Orthorhombic Na4AgInH8 from first principles

Na4AgInH8 was modelled from Cs4AgInH8 (Cmmm; itself made from Cs2PdH4 by substitution) by replacing Cs by Na.

How was it computed?
PBE: plane-wave DFT (VASP), gave the structure
PET-OMAD-S: machine-learned potential, relaxed for itself

Computing times, on virtual CPUs of a shared server
Method | k-points | One run
PBE (VASP) | 6×6×4 | 3 min on 1 CPU
PET-OMAD-S | n/a | under 1 s on 1 CPU
One run is the wall time to compute the 14-atom cell from scratch, at fixed geometry with those k-points, plus any analysis of its bands, orbitals and charges, which differs between methods.

The cell's proportions changed by 44% as it relaxed. A machine-learned potential finds that this structure, once disturbed, distorts and gains at least 142 meV per atom.

Where are the atoms?
data_Na4AgInH8
_symmetry_space_group_name_H-M 'Cmmm'
_symmetry_Int_Tables_number 65
_cell_length_a 6.446
_cell_length_b 6.454
_cell_length_c 10.24
_cell_angle_alpha 90
_cell_angle_beta 90
_cell_angle_gamma 90
loop_
_atom_site_label
_atom_site_fract_x
_atom_site_fract_y
_atom_site_fract_z
H1 0 0.2702 0
H2 0 0 0.2077
H3 0 0.5 0.2492
H4 0.2342 0 0.5
Ag1 0 0.5 0.5
In1 0 0 0
Na1 0.25 0.25 0.2918

Na has 6 H at 2.32 to 2.68 Å; In has 4 H at 1.74 to 2.13 Å.

What is known of its stability?
At 0 K, PET-OMAD-S finds it unstable against strain. In PBE it is unstable against its elements.

What does the calculation predict?
Property | PBE | PET-OMAD-S
Band gap (eV) | 0.03 | n/a
Formation energy (eV/atom) | 0.127 | 0.103
Volume per atom (Å³) | 15.21 | 14.35

The PBE gap is so narrow that the bands may be crossed or inverted.